Relaxed structures: KTlS

Films of KTlS with (100) faces were cut to different thicknesses. Each has the bulk's composition, and bare surfaces. Indices refer to the conventional cell of the ordered crystal (P21/m). The in-plane lattice was held at the bulk's, and all atoms relaxed.

KTlS (P21/m), relaxed in PBEsol:
{"group": "P2_1/m", "cell": {"a": 6.052, "b": 4.452, "c": 7.426, "beta": 113.41}, "sites": [["K", "2e", 0.2158, 0.75, 0.4121], ["S", "2e", 0.3559, 0.25, 0.7337], ["Tl", "2e", 0.2222, 0.75, 0.9284]]}

KTlS (P21/m), relaxed in r2SCAN:
{"group": "P2_1/m", "cell": {"a": 6.149, "b": 4.526, "c": 7.504, "beta": 114.14}, "sites": [["K", "2e", 0.2151, 0.75, 0.4118], ["S", "2e", 0.3588, 0.25, 0.7335], ["Tl", "2e", 0.223, 0.75, 0.9253]]}

KTlS (P21/m), relaxed in r2SCAN+SOC:
{"group": "P2_1/m", "cell": {"a": 6.18, "b": 4.507, "c": 7.468, "beta": 114.36}, "sites": [["K", "2e", 0.1956, 0.75, 0.4082], ["S", "2e", 0.3735, 0.25, 0.7342], ["Tl", "2e", 0.3, 0.25, 0.0754]]}

The (100) surface of KTlS (P21/m), 5.6 Å film, relaxed in HSE06:
6
Lattice="4.5723 0 0 0 7.5594 0 0 0 16.1571" pbc="T T F"
K 3.429 2.671 6.53
Tl 3.429 6.363 6.494
S 1.143 4.61 7.332
S 3.429 0.5 8.825
K 1.143 2.44 9.627
Tl 1.143 6.307 9.663

The (100) surface of KTlS (P21/m), 5.6 Å film, relaxed in PBEsol:
6
Lattice="4.4518 0 0 0 7.4259 0 0 0 16.1571" pbc="T T F"
K 3.339 2.55 6.506
Tl 3.339 6.246 6.512
S 1.113 4.511 7.292
S 3.339 0.51 8.865
Tl 1.113 6.201 9.645
K 1.113 2.47 9.651

The (100) surface of KTlS (P21/m), 5.6 Å film, relaxed in r2SCAN:
6
Lattice="4.5249 0 0 0 7.5032 0 0 0 16.1571" pbc="T T F"
K 3.394 2.611 6.5
Tl 3.394 6.321 6.485
S 1.131 4.572 7.315
S 3.394 0.501 8.842
K 1.131 2.461 9.658
Tl 1.131 6.255 9.672

The (100) surface of KTlS (P21/m), 5.6 Å film, relaxed in r2SCAN+SOC:
6
Lattice="4.5063 0 0 0 7.4744 0 0 0 16.1571" pbc="T T F"
K 3.38 2.594 6.485
Tl 3.38 6.302 6.488
S 1.127 4.562 7.319
S 3.38 0.491 8.838
K 1.127 2.46 9.672
Tl 1.127 6.225 9.669

The (100) surface of KTlS (P21/m), 11.1 Å film, relaxed in HSE06:
12
Lattice="4.5723 0 0 0 7.5594 0 0 0 21.712" pbc="T T F"
Tl 3.429 6.436 6.384
K 3.429 2.701 6.557
S 1.143 4.686 7.21
S 3.429 0.49 8.781
Tl 1.143 6.258 9.507
K 1.143 2.522 9.696
K 3.429 0.14 12.016
Tl 3.429 3.964 12.205
S 1.143 2.172 12.931
S 3.429 5.535 14.502
K 1.143 7.521 15.155
Tl 1.143 3.785 15.328

The (100) surface of KTlS (P21/m), 11.1 Å film, relaxed in PBEsol:
12
Lattice="4.4518 0 0 0 7.4259 0 0 0 21.712" pbc="T T F"
Tl 3.339 6.286 6.441
K 3.339 2.567 6.558
S 1.113 4.557 7.235
S 3.339 0.46 8.835
Tl 1.113 6.11 9.555
K 1.113 2.495 9.708
K 3.339 0.12 12.004
Tl 3.339 3.931 12.157
S 1.113 2.155 12.877
S 3.339 5.484 14.477
K 1.113 0.048 15.154
Tl 1.113 3.755 15.271

The (100) surface of KTlS (P21/m), 11.1 Å film, relaxed in r2SCAN:
12
Lattice="4.5249 0 0 0 7.5032 0 0 0 21.712" pbc="T T F"
Tl 3.394 6.396 6.393
K 3.394 2.656 6.526
S 1.131 4.65 7.224
S 3.394 0.497 8.796
Tl 1.131 6.213 9.542
K 1.131 2.535 9.704
K 3.394 0.108 12.008
Tl 3.394 3.932 12.17
S 1.131 2.146 12.916
S 3.394 5.495 14.488
K 1.131 7.49 15.186
Tl 1.131 3.749 15.319

The (100) surface of KTlS (P21/m), 11.1 Å film, relaxed in r2SCAN+SOC:
12
Lattice="4.5063 0 0 0 7.4744 0 0 0 21.712" pbc="T T F"
Tl 3.38 6.407 6.387
K 3.38 2.667 6.505
S 1.127 4.669 7.22
S 3.38 0.516 8.782
Tl 1.127 6.213 9.527
K 1.127 2.559 9.716
K 3.38 0.073 11.996
Tl 3.38 3.893 12.185
S 1.127 2.116 12.93
S 3.38 5.437 14.492
K 1.127 7.439 15.207
Tl 1.127 3.699 15.325

The (100) surface of KTlS (P21/m), 16.7 Å film, relaxed in HSE06:
18
Lattice="4.5723 0 0 0 7.5594 0 0 0 27.2668" pbc="T T F"
Tl 3.429 6.455 6.352
K 3.429 2.717 6.514
S 1.143 4.703 7.172
S 3.429 0.504 8.75
Tl 1.143 6.275 9.478
K 1.143 2.535 9.627
K 3.429 0.175 12.02
Tl 3.429 4.015 12.1
S 1.143 2.228 12.848
S 3.429 5.545 14.419
K 1.143 0.038 15.247
Tl 1.143 3.758 15.167
K 3.429 5.237 17.639
Tl 3.429 1.498 17.788
S 1.143 7.268 18.517
S 3.429 3.069 20.095
K 1.143 5.055 20.753
Tl 1.143 1.318 20.915

The (100) surface of KTlS (P21/m), 16.7 Å film, relaxed in PBEsol:
18
Lattice="4.4518 0 0 0 7.4259 0 0 0 27.2668" pbc="T T F"
Tl 3.339 6.301 6.442
K 3.339 2.577 6.553
S 1.113 4.57 7.229
S 3.339 0.468 8.841
Tl 1.113 6.118 9.558
K 1.113 2.502 9.683
K 3.339 0.135 12.033
Tl 3.339 3.953 12.093
S 1.113 2.184 12.84
S 3.339 5.452 14.426
K 1.113 0.074 15.234
Tl 1.113 3.683 15.174
K 3.339 5.133 17.584
Tl 3.339 1.517 17.709
S 1.113 7.167 18.425
S 3.339 3.066 20.038
K 1.113 5.059 20.714
Tl 1.113 1.334 20.825

The (100) surface of KTlS (P21/m), 16.7 Å film, relaxed in r2SCAN:
18
Lattice="4.5249 0 0 0 7.5032 0 0 0 27.2668" pbc="T T F"
Tl 3.394 6.398 6.37
K 3.394 2.658 6.495
S 1.131 4.653 7.197
S 3.394 0.5 8.774
Tl 1.131 6.22 9.522
K 1.131 2.537 9.653
K 3.394 0.149 12.01
Tl 3.394 3.984 12.082
S 1.131 2.205 12.851
S 3.394 5.51 14.415
Tl 1.131 3.731 15.185
K 1.131 0.063 15.257
K 3.394 5.178 17.614
Tl 3.394 1.495 17.745
S 1.131 7.215 18.493
S 3.394 3.062 20.07
K 1.131 5.057 20.772
Tl 1.131 1.317 20.896

The (100) surface of KTlS (P21/m), 16.7 Å film, relaxed in r2SCAN+SOC:
18
Lattice="4.5063 0 0 0 7.4744 0 0 0 27.2668" pbc="T T F"
Tl 3.38 6.432 6.363
K 3.38 2.693 6.472
S 1.127 4.695 7.193
S 3.38 0.542 8.758
Tl 1.127 6.242 9.508
K 1.127 2.585 9.658
K 3.38 0.143 11.995
Tl 3.38 3.975 12.087
S 1.127 2.204 12.859
S 3.38 5.482 14.407
Tl 1.127 3.71 15.18
K 1.127 0.068 15.272
K 3.38 5.1 17.608
Tl 3.38 1.443 17.759
S 1.127 7.144 18.509
S 3.38 2.991 20.074
K 1.127 4.993 20.795
Tl 1.127 1.253 20.903

The (100) surface of KTlS (P21/m), 22.2 Å film, relaxed in HSE06:
24
Lattice="4.5723 0 0 0 7.5594 0 0 0 32.8216" pbc="T T F"
Tl 3.429 6.457 6.324
K 3.429 2.722 6.486
S 1.143 4.707 7.145
S 3.429 0.509 8.72
Tl 1.143 6.28 9.45
K 1.143 2.541 9.598
K 3.429 0.188 11.982
Tl 3.429 4.028 12.07
S 1.143 2.242 12.812
S 3.429 5.555 14.392
Tl 1.143 3.772 15.14
K 1.143 0.047 15.182
K 3.429 5.277 17.64
Tl 3.429 1.552 17.681
S 1.143 7.329 18.43
S 3.429 3.082 20.009
Tl 1.143 1.295 20.752
K 1.143 5.136 20.84
K 3.429 2.783 23.223
Tl 3.429 6.603 23.372
S 1.143 4.815 24.101
S 3.429 0.617 25.676
K 1.143 2.602 26.335
Tl 1.143 6.426 26.497

The (100) surface of KTlS (P21/m), 22.2 Å film, relaxed in PBEsol:
24
Lattice="4.4518 0 0 0 7.4259 0 0 0 32.8216" pbc="T T F"
Tl 3.339 6.311 6.441
K 3.339 2.587 6.552
S 1.113 4.581 7.227
S 3.339 0.48 8.84
Tl 1.113 6.131 9.555
K 1.113 2.516 9.683
K 3.339 0.146 12.028
Tl 3.339 3.966 12.097
S 1.113 2.196 12.838
S 3.339 5.458 14.434
K 1.113 0.079 15.209
Tl 1.113 3.691 15.18
Tl 3.339 1.539 17.642
K 3.339 5.15 17.613
S 1.113 7.198 18.388
S 3.339 3.034 19.984
Tl 1.113 1.264 20.725
K 1.113 5.084 20.793
K 3.339 2.714 23.138
Tl 3.339 6.525 23.266
S 1.113 4.75 23.982
S 3.339 0.649 25.594
K 1.113 2.642 26.27
Tl 1.113 6.344 26.381

The (100) surface of KTlS (P21/m), 22.2 Å film, relaxed in r2SCAN:
24
Lattice="4.5249 0 0 0 7.5032 0 0 0 32.8216" pbc="T T F"
Tl 3.394 6.403 6.353
K 3.394 2.663 6.479
S 1.131 4.658 7.181
S 3.394 0.504 8.757
Tl 1.131 6.223 9.507
K 1.131 2.541 9.634
K 3.394 0.157 11.989
Tl 3.394 3.993 12.062
S 1.131 2.214 12.83
S 3.394 5.515 14.398
K 1.131 0.066 15.203
Tl 1.131 3.738 15.173
Tl 3.394 1.546 17.649
K 3.394 5.219 17.619
S 1.131 7.272 18.423
S 3.394 3.07 19.991
Tl 1.131 1.292 20.759
K 1.131 5.127 20.832
K 3.394 2.743 23.187
Tl 3.394 6.565 23.314
S 1.131 4.78 24.065
S 3.394 0.627 25.64
K 1.131 2.621 26.342
Tl 1.131 6.385 26.469

The (100) surface of KTlS (P21/m), 22.2 Å film, relaxed in r2SCAN+SOC:
24
Lattice="4.5063 0 0 0 7.4744 0 0 0 32.8216" pbc="T T F"
Tl 3.38 6.434 6.341
K 3.38 2.695 6.449
S 1.127 4.697 7.171
S 3.38 0.547 8.734
Tl 1.127 6.247 9.486
K 1.127 2.593 9.634
K 3.38 0.16 11.968
Tl 3.38 3.994 12.063
S 1.127 2.225 12.835
S 3.38 5.502 14.384
K 1.127 0.089 15.214
Tl 1.127 3.735 15.163
K 3.38 5.175 17.607
Tl 3.38 1.529 17.659
S 1.127 7.236 18.438
S 3.38 3.039 19.986
Tl 1.127 1.27 20.758
K 1.127 5.104 20.854
K 3.38 2.671 23.187
Tl 3.38 6.491 23.336
S 1.127 4.717 24.087
S 3.38 0.567 25.65
K 1.127 2.569 26.373
Tl 1.127 6.305 26.481
